Trigonal Cr2FeCo9N3 from first principles

Cr2FeCo9N3 was built from FeCo3N (Pm-3m) by replacing 66.7% of the Fe by In in an ordered pattern, then replacing In by Cr.

VASP relaxed the cell in r2SCAN, with PBE PAW potentials (N, Cr, Fe, Co), a 520 eV cutoff, Gaussian smearing of 0.1 eV. That geometry also served for the hybrid HSE06 (VASP) and PBEsol+SOC (VASP). A copy was also relaxed with PBEsol (VASP).

Computing times, on virtual CPUs of a shared Intel Xeon server
Method | k-points | One run
r2SCAN (VASP) | 7×7×5 | not given
PBEsol (VASP) | 7×7×5 | not given
PBEsol+SOC (VASP) | 7×7×5 | not given
MS-B86bl (VASP) | 7×7×5 | not given
HSE06 (VASP) | 4×4×3 | not given
PBEsol+DMFT (w2dynamics) | 8×8×6 | 13 min on 16 CPUs
One run is the wall time to compute the 15-atom cell from scratch, at fixed geometry with those k-points, plus any analysis of its bands, orbitals and charges, which differs between methods. DMFT's k-points and times are for primitive cells, which can have fewer atoms, and one run covers its bands and all the iterations of its loop.

r2SCAN tends to overstate a metal's moments. The density of states is a broadened average over interpolated bands, and can be 20% or more from the value at the Fermi level itself. The spins were started parallel, and another order may lie lower.

data_Cr2FeCo9N3
_symmetry_space_group_name_H-M 'P-3m1'
_symmetry_Int_Tables_number 164
_cell_length_a 5.292
_cell_length_b 5.292
_cell_length_c 6.48
_cell_angle_alpha 90
_cell_angle_beta 90
_cell_angle_gamma 120
loop_
_atom_site_label
_atom_site_fract_x
_atom_site_fract_y
_atom_site_fract_z
N1 0.3333 0.6667 0.1678
N2 0 0 0.5
Fe1 0 0 0
Cr1 0.6667 0.3333 0.3353
Co1 0 0.5 0
Co2 0.1638 0.3277 0.3276

At 0 K, the machine-learned potential SevenNet-l3i5 finds no imaginary vibration in a supercell of 60 atoms.

Formation energy (eV/atom): r2SCAN gives 0.001, PBEsol gives 0.012
Spin moment per atom (μB): r2SCAN gives 1.57, HSE06 gives 1.70, PBEsol gives 1.35, PBEsol+SOC gives 1.38
Volume per atom (Å³): r2SCAN gives 10.48, PBEsol gives 10.09
Density of states within 0.4 eV of E_F (states/eV per atom): r2SCAN gives 0.54, PBEsol gives 1.00, PBEsol+SOC gives 1.01

It has no band gap in r2SCAN, and the states at the Fermi level are mainly Co d and Cr d. Dynamical mean-field theory (PBEsol+DMFT in w2dynamics; U = 8.1 eV and J = 0.88 eV on Co d; U = 5.7 eV and J = 0.7 eV on Cr d; U = 7.2 eV and J = 0.82 eV on Fe d; a static U of 6 eV on N p) describes the paramagnet at 600 K. Such results depend on U and J, and some true Mott insulators stay metals. The paramagnet is a metal whose carriers scatter off the localised d electrons of Fe, so no mass enhancement is given. It has unscreened d moments of up to 4.3 μB.